Magnetic moments of RuFe4B2Si (I4/mcm)

The starting structure is that of MnFe4B2Si (I4/mcm), with Mn replaced by Ru.

VASP relaxed the atoms and the lattice in PBE, with PBE PAW potentials (B, Si, Fe_pv, Ru_pv), a 520 eV cutoff, Gaussian smearing of 0.1 eV and 6×6×6 k-points along the computed cell's own vectors. The spins are collinear and spin–orbit coupling is left out, so no moment has an orbital part. An atom's moment is the part within a sphere round it, so the atoms' moments needn't add up to the cell's. In a test, such moments on V to Ni lay typically 0.2 to 0.4 μB from measured ordered moments. In a test, a search of spin orders like the one below ended with antiparallel spins for three in four known antiferromagnets, and with parallel ones for seven in eight ferromagnets.

Computing times, on virtual CPUs of a shared Intel Xeon server
Method | k-points | Work | Runs | Total CPU time
PBE (VASP) | 6×6×6 | 1 cell of 16 atoms, relaxed | 5 | 2.1 h
A total includes any relaxation, mostly from another method's geometry, and further runs for band edges, spin states, other properties or references, whose cells and meshes can differ.

The PBE formation energy is against the pure elements, each relaxed by the same method, and has no fitted corrections. In a test on known compounds, such values lay typically 0.05 eV per atom from measured enthalpies, and over 0.18 in one case of ten. It doesn't show whether the crystal is stable against other compounds.

Property | Method and value
Net spin moment of the 16-atom cell | PBE gives 14.89 μB
Formation energy | PBE gives −0.251 eV/atom
Volume | PBE gives 10.21 Å³ per atom

In PBE the state given has parallel spins, and no gap or one of under 0.1 eV. Its spins started with sizes of 3 μB on Fe. The crystal was first relaxed from a start with parallel spins, and two other patterns of signs were then tried at that geometry. The first state is the one given. The nearest other had antiparallel spins that don't cancel, with a net moment of 11.05 μB for this cell, and lay 32 meV per atom of Fe above it. An order that wasn't tried may lie lower. The relaxation kept the symmetry of the atoms and their starting spins. Any distortions of under 0.02 Å were then averaged out.

The crystal is tetragonal, I4/mcm (No. 140), with a = 5.633 Å, c = 10.298 Å. These and the sites are of the conventional cell, and the computed one has 16 atoms.

Element | Site | Position | Spin moment in PBE (μB)
B | 8h | 0.1189, 0.3811, 0 | −0.10
Si | 4a | 0, 0, 1/4 | −0.07
Fe | 16l | 0.3415, 0.1585, 0.1432 | 1.85
Ru | 4c | 0, 0, 0 | 0.49